Relaxed structures: Sb4Se3Te3

One point defect at a time was put into Sb4Se3Te3: Sb vacancy (next to 2 Se and 4 Te); Se-on-Te antisite (6-fold site). The perfect cell has 30 atoms. Its lattice was held, and the atoms relaxed.

A neutral Sb vacancy (next to 2 Se and 4 Te) in Sb4Se3Te3 (P-1), 30-atom cell, relaxed in PBE+D3(BJ) (VASP):
29
Lattice="0.7735 4.1405 -7.0903 -9.9594 -2.0731 -0.054 -0.7702 8.282 7.0913" pbc="T T T"
Se -6.057 2.126 -4.368
Te 0.345 2.211 -3.593
Te -9.57 4.117 -3.605
Se -3.026 4.155 -2.66
Se -3.074 8.278 -2.74
Sb -7.769 6.122 -2.263
Sb -7.736 2.083 -2.212
Sb -1.768 10.3 -1.378
Sb -1.828 2.136 -1.288
Sb -1.771 6.07 -1.335
Te -6.084 0.046 -0.891
Te -6.025 4.148 -0.869
Te -6.01 8.38 -0.841
Se -9.805 -2.019 -0.045
Se -0.038 4.11 0.008
Se -9.908 6.302 -0.035
Te -4.108 10.158 0.607
Te -3.887 6.174 0.864
Te -3.709 1.891 0.963
Sb -8.185 -0.048 1.282
Sb -8.105 4.171 1.321
Sb -8.274 8.275 1.281
Sb -2.21 4.073 2.131
Sb -2.292 8.301 2.128
Se -6.802 2.124 2.702
Se -6.863 6.193 2.662
Te -0.4 6.251 3.531
Se -3.897 8.3 4.35
Sb -8.674 6.319 4.886

A neutral Se-on-Te antisite (6-fold site) in Sb4Se3Te3 (P-1), 30-atom cell, relaxed in PBE+D3(BJ) (VASP):
{"group": "P-1", "cell": {"a": 8.247, "b": 10.173, "c": 10.93, "alpha": 95.1, "beta": 100.6, "gamma": 100.93}, "sites": [["Sb", "2i", 0.0088, 0.8079, 0.198], ["Sb", "2i", 0.1637, 0.1981, 0.4679], ["Sb", "2i", 0.1772, 0.8088, 0.8698], ["Sb", "2i", 0.327, 0.1818, 0.1316], ["Sb", "2i", 0.3433, 0.8103, 0.5317], ["Sb", "2i", 0.4973, 0.1923, 0.805], ["Se", "1a", 0, 0, 0], ["Se", "1d", 0.5, 0, 0], ["Se", "2i", 0.0219, 0.6581, 0.4038], ["Se", "2i", 0.3125, 0.3386, 0.9306], ["Se", "2i", 0.3333, 0.9999, 0.3345], ["Se", "2i", 0.3566, 0.6619, 0.7388], ["Te", "2i", 0.1489, 0.3699, 0.2612], ["Te", "2i", 0.1662, 0.0003, 0.6666], ["Te", "2i", 0.183, 0.6204, 0.0636], ["Te", "2i", 0.4854, 0.3765, 0.6068]]}
